Crystal record: InSbAlAs3 (Imm2)

InSbAlAs3 was modelled from InGaAlAs3 (Imm2; itself made from In2GaAs3 by substitution) by replacing Ga by Sb.

Method
Quantum ESPRESSO relaxed the cell in PBEsol, with GBRV 1.5 ultrasoft PBEsol pseudopotentials, cutoffs of 50 Ry for the orbitals and 400 Ry for the density, and Gaussian smearing of 0.1 eV. A copy was also relaxed with the machine-learned potential PET-OMAD-S and r2SCAN (our DFT code).

Computing times, on virtual CPUs of a shared Intel Xeon (Granite Rapids) server
Method | k-points | One run
PBEsol (Quantum ESPRESSO) | 9×9×9 | 2.5 min on 8 CPUs
r2SCAN (our DFT code) | 9×9×9 | not given
PET-OMAD-S | n/a | under 1 s on 1 CPU
One run is the wall time to compute the 6-atom cell from scratch, at fixed geometry with those k-points, plus any analysis of its bands, orbitals and charges, which differs between methods.

A machine-learned potential finds that this structure, once disturbed, distorts and gains at least 85 meV per atom. The density of states is a broadened average over interpolated bands, and can be 20% or more from the value at the Fermi level itself.

Properties
Property | PBEsol | PET-OMAD-S | r2SCAN
Formation energy (eV/atom) | 0.014 | 0.019 | −0.109
Volume per atom (Å³) | 28.01 | 28.03 | 28.36
Density of states at E_F (states/eV per atom) | 0.31 | n/a | 0.22

It has no band gap in PBEsol.

Stability
At 0 K, PET-OMAD-S finds it unstable, with imaginary vibration at the zone centre (down to 30i cm⁻¹).

Structure
data_InSbAlAs3
_symmetry_space_group_name_H-M 'Imm2'
_symmetry_Int_Tables_number 44
_cell_length_a 4.191
_cell_length_b 4.267
_cell_length_c 18.794
_cell_angle_alpha 90
_cell_angle_beta 90
_cell_angle_gamma 90
loop_
_atom_site_label
_atom_site_fract_x
_atom_site_fract_y
_atom_site_fract_z
Al1 0 0 0.671
Sb1 0 0 0.0031
As1 0 0.5 0.2411
As2 0.5 0 0.1022
As3 0.5 0 0.4089
In1 0 0 0.3238